Relaxed structures: V2MoSi

Films of V2MoSi with (110) faces were cut to different thicknesses. Each has the bulk's composition, and bare surfaces. Indices refer to the conventional cell of the ordered crystal (Ama2). On the cubic axes of the simpler crystal in which V and Mo aren't told apart, (110) is of the type {211}. The in-plane lattice was held at the bulk's, and all atoms relaxed.

The (110) surface of V2MoSi (Ama2), 3.8 Å film, relaxed in r2SCAN:
16
Lattice="6.7265 0 0 0 8.2149 0 0 0 15.8795" pbc="T T F"
Mo 4.004 0.021 6.741
V 6.108 4.144 6.798
Si 1.594 0.824 6.886
Si 1.756 4.966 6.915
V 3.352 2.815 7.082
V 0.046 6.933 7.117
V 5.822 1.296 7.625
Mo 4.301 5.411 7.611
Mo 0.937 2.843 8.269
V 2.459 6.957 8.254
V 3.409 1.32 8.762
V 6.716 5.439 8.797
Si 5.12 3.287 8.964
Si 4.958 7.429 8.993
Mo 0.641 0.018 9.139
V 2.745 4.109 9.082

The (110) surface of V2MoSi (Ama2), 3.8 Å film, relaxed in PBEsol:
16
Lattice="6.6942 0 0 0 8.1708 0 0 0 15.8795" pbc="T T F"
Mo 3.977 0.003 6.761
V 6.086 4.12 6.804
Si 1.58 0.825 6.867
Si 1.761 4.949 6.907
V 3.363 2.795 7.09
V 0.016 6.884 7.124
V 5.793 1.28 7.625
Mo 4.279 5.378 7.628
Mo 0.932 2.832 8.252
V 2.446 6.929 8.254
V 3.363 1.326 8.756
V 0.016 5.414 8.789
Si 5.108 3.26 8.972
Si 4.927 7.385 9.013
Mo 0.63 0.035 9.119
V 2.739 4.089 9.076

The (110) surface of V2MoSi (Ama2), 5.8 Å film, relaxed in r2SCAN:
24
Lattice="6.7265 0 0 0 8.2149 0 0 0 17.8009" pbc="T T F"
Mo 4.049 8.196 6.646
V 6.074 4.097 6.68
Si 1.61 0.759 7.027
V 3.424 2.859 7
V 6.696 6.964 6.984
Si 1.74 4.917 7.063
V 5.739 1.347 7.501
Mo 4.359 5.44 7.475
Mo 0.839 2.827 8.379
V 2.58 6.924 8.383
V 3.358 1.395 8.9
Si 5.043 3.41 8.896
V 0.016 5.502 8.9
Si 5.043 7.595 8.905
V 2.58 4.081 9.418
Mo 0.839 8.178 9.422
V 5.739 1.443 10.3
Mo 4.359 5.564 10.326
Si 1.74 6.088 10.738
Si 1.61 2.03 10.773
V 6.696 4.04 10.817
V 3.424 8.145 10.801
V 6.074 6.908 11.12
Mo 4.049 2.809 11.155

The (110) surface of V2MoSi (Ama2), 5.8 Å film, relaxed in PBEsol:
24
Lattice="6.6942 0 0 0 8.1708 0 0 0 17.8009" pbc="T T F"
V 6.038 4.085 6.69
Mo 4.032 8.155 6.662
Si 1.597 0.746 7.033
V 3.395 2.824 7.02
V 6.665 6.909 7.001
Si 1.74 4.883 7.068
V 5.719 1.342 7.513
Mo 4.337 5.414 7.481
Mo 0.836 2.807 8.373
V 2.568 6.889 8.381
V 3.332 1.387 8.9
Si 5.023 3.393 8.894
V 0.028 5.473 8.9
Si 5.023 7.553 8.907
V 2.568 4.056 9.42
Mo 0.836 8.139 9.428
V 5.719 1.432 10.288
Mo 4.337 5.532 10.32
Si 1.74 6.062 10.733
Si 1.597 2.029 10.767
V 6.665 4.036 10.8
V 3.395 8.121 10.781
Mo 4.032 2.791 11.139
V 6.038 6.861 11.111

The (110) surface of V2MoSi (Ama2), 7.7 Å film, relaxed in r2SCAN:
32
Lattice="6.7265 0 0 0 8.2149 0 0 0 19.7222" pbc="T T F"
V 6.045 4.102 6.72
Mo 4.069 8.161 6.709
Si 1.637 0.785 6.988
V 3.379 2.894 7.034
V 6.704 6.991 7.041
Si 1.723 4.925 7.051
V 5.756 1.325 7.51
Mo 4.329 5.407 7.456
Mo 0.817 2.806 8.352
V 2.607 6.908 8.369
V 3.405 1.388 8.832
V 6.713 5.511 8.84
Si 5.033 3.403 8.967
Si 5.077 7.557 8.989
Mo 0.863 0.009 9.377
V 2.538 4.117 9.394
V 5.902 1.423 10.329
Mo 4.226 5.532 10.345
Si 1.714 6.199 10.734
Si 1.67 2.138 10.755
V 3.35 0.03 10.882
V 0.041 4.153 10.89
Mo 4.18 2.735 11.37
V 5.97 6.848 11.353
V 2.392 4.216 12.213
Mo 0.965 0.134 12.267
Si 5.086 0.616 12.671
V 0.016 2.647 12.688
Si 5 4.756 12.734
V 3.341 6.764 12.682
V 2.682 1.438 13.002
Mo 0.706 5.595 13.013

The (110) surface of V2MoSi (Ama2), 7.7 Å film, relaxed in PBEsol:
32
Lattice="6.6942 0 0 0 8.1708 0 0 0 19.7222" pbc="T T F"
V 6.01 4.08 6.728
Mo 4.057 8.12 6.724
Si 1.628 0.772 7
V 3.356 2.866 7.057
Si 1.719 4.894 7.063
V 6.67 6.944 7.063
V 5.733 1.317 7.519
Mo 4.31 5.379 7.465
Mo 0.811 2.787 8.356
V 2.592 6.876 8.373
V 3.381 1.374 8.843
V 6.685 5.475 8.849
Si 5.007 3.381 8.966
Si 5.056 7.517 8.994
Mo 0.86 0.012 9.386
V 2.528 4.094 9.398
V 5.875 1.417 10.324
Mo 4.207 5.499 10.336
Si 1.709 6.165 10.728
Si 1.659 2.13 10.756
V 3.338 0.036 10.873
V 0.034 4.137 10.879
V 5.939 6.806 11.349
Mo 4.158 2.724 11.366
V 2.386 4.194 12.203
Mo 0.963 0.132 12.257
Si 5.066 0.617 12.659
V 0.009 2.645 12.665
Si 4.976 4.739 12.722
V 3.323 6.738 12.66
V 2.663 1.431 12.994
Mo 0.71 5.562 12.998

The (110) surface of V2MoSi (Ama2), 9.6 Å film, relaxed in r2SCAN:
40
Lattice="6.7265 0 0 0 8.2149 0 0 0 21.6435" pbc="T T F"
V 6.043 4.113 6.697
Mo 4.092 8.164 6.671
Si 1.656 0.764 6.992
V 3.384 2.896 7.005
V 6.685 6.977 7.01
Si 1.711 4.926 7.053
Mo 4.325 5.413 7.447
V 5.749 1.322 7.488
Mo 0.838 2.8 8.354
V 2.583 6.915 8.379
V 3.384 1.417 8.861
Si 5.052 3.411 8.927
V 0.008 5.544 8.864
Si 5.054 7.576 8.968
Mo 0.859 0.009 9.372
V 2.53 4.117 9.382
V 5.904 1.408 10.306
Mo 4.223 5.519 10.32
V 3.339 0.039 10.822
Si 1.689 2.128 10.827
V 0.043 4.146 10.822
Si 1.689 6.164 10.816
Mo 4.223 2.773 11.323
V 5.904 6.884 11.338
Mo 0.859 0.068 12.271
V 2.53 4.175 12.262
Si 5.054 0.716 12.675
Si 5.052 4.881 12.717
V 0.008 2.748 12.779
V 3.384 6.875 12.783
V 2.583 1.377 13.265
Mo 0.838 5.492 13.289
Mo 4.325 2.879 14.196
V 5.749 6.97 14.155
V 6.685 1.315 14.634
Si 1.711 3.366 14.591
V 3.384 5.396 14.639
Si 1.656 7.528 14.652
V 6.043 4.179 14.947
Mo 4.092 0.128 14.973

The (110) surface of V2MoSi (Ama2), 9.6 Å film, relaxed in PBEsol:
40
Lattice="6.6942 0 0 0 8.1708 0 0 0 21.6435" pbc="T T F"
V 6.005 4.092 6.714
Mo 4.075 8.132 6.696
Si 1.643 0.751 7.009
V 3.358 2.864 7.034
V 6.649 6.929 7.036
Si 1.707 4.895 7.068
V 5.732 1.312 7.502
Mo 4.307 5.387 7.461
Mo 0.833 2.783 8.366
V 2.571 6.878 8.392
V 3.36 1.406 8.875
Si 5.027 3.388 8.933
V 0.015 5.51 8.878
Si 5.034 7.535 8.98
Mo 0.857 0.009 9.384
V 2.522 4.093 9.388
V 5.877 1.403 10.308
Mo 4.203 5.488 10.32
V 3.323 0.038 10.822
Si 1.682 2.119 10.828
V 0.037 4.124 10.822
Si 1.682 6.128 10.816
Mo 4.203 2.76 11.323
V 5.877 6.845 11.335
Mo 0.857 0.068 12.26
V 2.522 4.154 12.256
Si 5.034 0.713 12.664
Si 5.027 4.859 12.71
V 0.015 2.737 12.765
V 3.36 6.841 12.768
V 2.571 1.37 13.252
Mo 0.833 5.465 13.278
V 5.732 6.935 14.141
Mo 4.307 2.86 14.183
V 6.649 1.318 14.608
Si 1.707 3.353 14.575
V 3.358 5.384 14.609
Si 1.643 7.497 14.634
Mo 4.075 0.116 14.947
V 6.005 4.156 14.929
